Tetragonal WGeSi from first principles

The starting structure is that of WSi2 (I4/mmm), with 1/2 of the Si replaced by Ge in one ordered arrangement.

Structure relaxed by PBEsol in the program Quantum ESPRESSO. Also run on that structure: r2SCAN (GPAW). Relaxed separately: the machine-learned potential MACE-MPA-0.

Computing times, on virtual CPUs of a shared server
Method | k-points | One run
PBEsol (Quantum ESPRESSO) | 10×10×2 | 6.1 min on 8 CPUs
r2SCAN (GPAW) | 10×10×2 | not given
MACE-MPA-0 | n/a | under 1 s on 1 CPU
One run is the wall time to compute the 12-atom cell from scratch, at fixed geometry with those k-points, plus any analysis of its bands, orbitals and charges, which differs between methods.

The density of states is a broadened average over interpolated bands, and can be 20% or more from the value at the Fermi level itself.

data_WGeSi
_symmetry_space_group_name_H-M 'P4mm'
_symmetry_Int_Tables_number 99
_cell_length_a 3.254
_cell_length_b 3.254
_cell_length_c 16.027
_cell_angle_alpha 90
_cell_angle_beta 90
_cell_angle_gamma 90
loop_
_atom_site_label
_atom_site_fract_x
_atom_site_fract_y
_atom_site_fract_z
Si1 0 0 0.8371
Si2 0 0 0.3291
Si3 0.5 0.5 0.0783
Si4 0.5 0.5 0.9181
Ge1 0 0 0.6729
Ge2 0.5 0.5 0.5819
Ge3 0.5 0.5 0.4144
Ge4 0 0 0.1651
W1 0 0 0.9989
W2 0.5 0.5 0.7571
W3 0 0 0.4983
W4 0.5 0.5 0.2489

Method | Formation energy (eV/atom) | Volume per atom (Å³) | Bulk modulus (GPa) | Density of states within 0.4 eV of E_F (states/eV per atom)
PBEsol | −0.220 | 14.14 | n/a | 0.19
MACE-MPA-0 | −0.138 | 14.37 | 224 | n/a
r2SCAN | n/a | n/a | n/a | 0.15

It has no band gap in PBEsol, and the states at the Fermi level are mainly W d.

At 0 K, MACE-MPA-0 finds no imaginary vibration in a supercell of 48 atoms.